Relaxed structures: CrTi2MoN4

In CrTi2MoN4, one Cr atom in 4 was replaced by Fe, Co or W. All runs used one cell of 32 atoms, in which the atoms and the lattice relaxed.

Fe substituting for Cr in CrTi2MoN4 (P3m1), 1 in 4, spin-polarized, relaxed in PBEsol:
{"group": "P3m1", "cell": {"a": 5.633, "c": 10.717}, "sites": [["Cr", "3d", 0.0007, 0.5003, 0.2466], ["Fe", "1a", 0, 0, 0.248], ["Mo", "1a", 0, 0, 0.4949], ["Mo", "3d", 0.5024, 0.0048, 0.4968], ["N", "1b", "1/3", "2/3", 0.6258], ["N", "1b", "1/3", "2/3", 0.881], ["N", "1c", "2/3", "1/3", 0.1332], ["N", "1c", "2/3", "1/3", 0.36], ["N", "3d", 0.1699, 0.3397, 0.3633], ["N", "3d", 0.1712, 0.3424, 0.1267], ["N", "3d", 0.3323, 0.1662, 0.8809], ["N", "3d", 0.3327, 0.1664, 0.6271], ["Ti", "1a", 0, 0, 0.0068], ["Ti", "1a", 0, 0, 0.7547], ["Ti", "3d", 0.0002, 0.5001, 0.7538], ["Ti", "3d", 0.0018, 0.5009, 0.0033]]}

Co substituting for Cr in CrTi2MoN4 (P3m1), 1 in 4, spin-polarized, relaxed in PBEsol:
32
Lattice="5.6714 0.0186 0.0079 -2.8196 4.8837 0 0.0148 0.0086 10.6502" pbc="T T T"
Ti 1.391 2.458 0.047
Ti -0.006 4.878 0.047
Ti 4.229 2.454 0.056
Ti 2.821 4.897 0.144
N 1.303 4.021 1.304
N 2.824 1.643 1.415
N -0.022 1.665 1.377
N -1.399 4.051 1.377
Cr 1.411 2.499 2.635
Cr 4.236 2.458 2.645
Cr 0.04 4.875 2.635
Co 0.408 0.248 2.663
N 2.835 1.65 3.849
N 0.008 1.69 3.866
N -1.363 4.064 3.866
N 1.39 4.071 3.923
Mo 2.812 0.052 5.301
Mo 1.44 2.428 5.301
Mo 4.228 2.453 5.301
Mo 2.809 4.89 5.262
N 1.396 0.818 6.7
N 4.244 0.828 6.692
N -0.009 3.263 6.68
N 2.828 3.28 6.692
Ti 1.407 2.451 8.044
Ti 4.254 2.469 8.042
Ti -0.004 4.895 8.044
Ti 2.833 4.904 8.064
N 1.384 0.812 9.406
N 4.24 0.829 9.411
N -0.014 3.26 9.395
N 2.827 3.277 9.411

W substituting for Cr in CrTi2MoN4 (P3m1), 1 in 4, relaxed in PBEsol:
{"group": "P3m1", "cell": {"a": 5.62, "c": 10.858}, "sites": [["Cr", "3d", 0.5005, 0.0011, 0.2471], ["Mo", "1a", 0, 0, 0.5017], ["Mo", "3d", 0.501, 0.002, 0.4984], ["N", "1b", "1/3", "2/3", 0.6269], ["N", "1b", "1/3", "2/3", 0.8801], ["N", "1c", "2/3", "1/3", 0.1296], ["N", "1c", "2/3", "1/3", 0.3626], ["N", "3d", 0.1678, 0.3355, 0.1294], ["N", "3d", 0.1693, 0.3385, 0.363], ["N", "3d", 0.334, 0.167, 0.8791], ["N", "3d", 0.3341, 0.1671, 0.6274], ["Ti", "1a", 0, 0, 0.7532], ["Ti", "1a", 0, 0, 0.9977], ["Ti", "3d", 0.0002, 0.5001, 0.7538], ["Ti", "3d", 0.5006, 0.0012, 0.0022], ["W", "1a", 0, 0, 0.2468]]}
